Computed properties of InGa3Al3P7 (R3m)

This crystal was built from InGa3Al3As7 (R3m; itself made from GaAs by substitution) by replacing As by P.

We optimised the atoms and lattice with plane-wave r2SCAN in our DFT code, keeping the symmetry. We then ran the hybrid HSE06 (our DFT code) on the result.

Computing times, on virtual CPUs of a shared AMD EPYC server
Method | k-points | One run
r2SCAN (our DFT code) | 7×7×7 | 2.4 min on 1 CPU
r2SCAN-L (VASP) | 7×7×7 | not given
HSE06 (our DFT code) | 4×4×4 | 77 s on 2 CPUs
HSEsol (our DFT code) | 4×4×4 | 88 s on 2 CPUs
One run is the wall time to compute the 14-atom cell from scratch, at fixed geometry with those k-points, plus any analysis of its bands, orbitals and charges, which differs between methods.

In a related crystal, the mean lattice thermal conductivity at 300 K still moved with a new fit of force constants to other supercells, with denser k-meshes, and a denser mesh of phonons. The formation energy's elemental references include orthorhombic P. For the thermal conductivity, force constants were fitted to randomly displaced supercells, with k-meshes of their own, for the phonons' Boltzmann equation with three-phonon, four-phonon and isotope scattering. The crystal is perfect, ordered and at its 0 K volume, and conduction and scattering by electrons are left out. With r2SCAN or PBEsol, half of about 90 measured crystals came within a fifth and nine in ten within a factor of 2, not counting the softest and most anharmonic, for which no value is given. A random alloy can conduct several times less than an ordered one, and tens of times less if its masses differ widely. A learned potential lacks long-range dipole forces, and is typically 10 to 25% from DFT.

Trigonal, R3m (No. 160, hexagonal axes), with a = 3.907 Å, c = 67.158 Å
Al 3a (0, 0, 0.0005), 3a (0, 0, 0.4273), 3a (0, 0, 0.2869)
Ga 3a (0, 0, 0.7140), 3a (0, 0, 0.1407), 3a (0, 0, 0.5735)
P 3a (0, 0, 0.0357), 3a (0, 0, 0.7492), 3a (0, 0, 0.4626), 3a (0, 0, 0.1757), 3a (0, 0, 0.8954), 3a (0, 0, 0.6088), 3a (0, 0, 0.3223)
In 3a (0, 0, 0.8574)

Property | r2SCAN | HSE06
Band gap (eV) | 1.39 | 1.76
Formation energy (eV/atom) | −0.579 | n/a
Volume per atom (Å³) | 21.14 | n/a
Mean lattice thermal conductivity at 300 K (W/(m K)) | 32.2 | n/a

In r2SCAN the gap is indirect; the valence edge is mainly P p; the conduction edge is mainly Al p, P s and Ga p. The machine-learned potential PET-OMAD-S disagrees on the formation energy, giving −0.429 eV/atom.

At 0 K, r2SCAN finds no imaginary vibration at the zone centre.